Crystal record: Cd3Hg4STe6 (Cm)

The starting structure is that of HgTe (F-43m), with 3/7 of the Hg replaced by Cd and 1/7 of the Te replaced by S in one ordered arrangement.

Method
HSE06: hybrid DFT (VASP), gave the structure
r2SCAN: meta-GGA DFT (VASP), relaxed for itself
PET-MAD-S 1.6: machine-learned potential, relaxed for itself

Computing times, on virtual CPUs of a shared Intel Xeon server
Method | k-points | One run
HSE06 (VASP) | 3×3×1 | 7.4 min on 8 CPUs
r2SCAN (VASP) | 6×6×2 | 7 min on 16 CPUs
HSEsol (VASP) | 3×3×1 | 3.1 min on 16 CPUs
PET-MAD-S 1.6 | n/a | under 1 s on 1 CPU
One run is the wall time to compute the 14-atom cell from scratch, at fixed geometry with those k-points, plus any analysis of its bands, orbitals and charges, which differs between methods. Semilocal runs correct the energies, forces and stresses of HSE06 (VASP) for a coarse k-mesh, and a single run's time leaves them out.

Spin-orbit coupling is left out of the properties listed below, though the crystal holds Hg and Te. The formation energy's elemental references include the S8 molecule. The HSE06 k-mesh is coarse, which can put its gap about 0.1 eV off.

Properties
Method | Band gap (eV) | Formation energy (eV/atom) | Volume per atom (Å³) | Bulk modulus (GPa)
HSE06 | 0.56 | −0.401 | 33.82 | n/a
r2SCAN | 0.13 | −0.353 | 33.86 | n/a
PET-MAD-S 1.6 | n/a | −0.376 | 33.82 | 40

In HSE06 the valence edge is mainly Te p; the conduction edge is mainly Te s, Hg s and Cd s.

Stability
At 0 K, PET-MAD-S 1.6 finds no imaginary vibration in a supercell of 56 atoms.

Structure
data_Cd3Hg4STe6
_symmetry_space_group_name_H-M 'Cm'
_symmetry_Int_Tables_number 8
_cell_length_a 15.175
_cell_length_b 4.583
_cell_length_c 13.681
_cell_angle_alpha 90
_cell_angle_beta 95.65
_cell_angle_gamma 90
loop_
_atom_site_label
_atom_site_fract_x
_atom_site_fract_y
_atom_site_fract_z
S1 0.6097 0 0.6761
Cd1 0.0005 0 0.999
Cd2 0.2836 0 0.1369
Cd3 0.1394 0 0.5899
Te1 0.0337 0 0.4051
Te2 0.4657 0 0.1097
Te3 0.897 0 0.8153
Te4 0.3185 0 0.5423
Te5 0.7466 0 0.2472
Te6 0.1787 0 0.9527
Hg1 0.4449 0 0.7109
Hg2 0.85 0 0.4298
Hg3 0.7125 0 0.8403
Hg4 0.5691 0 0.2949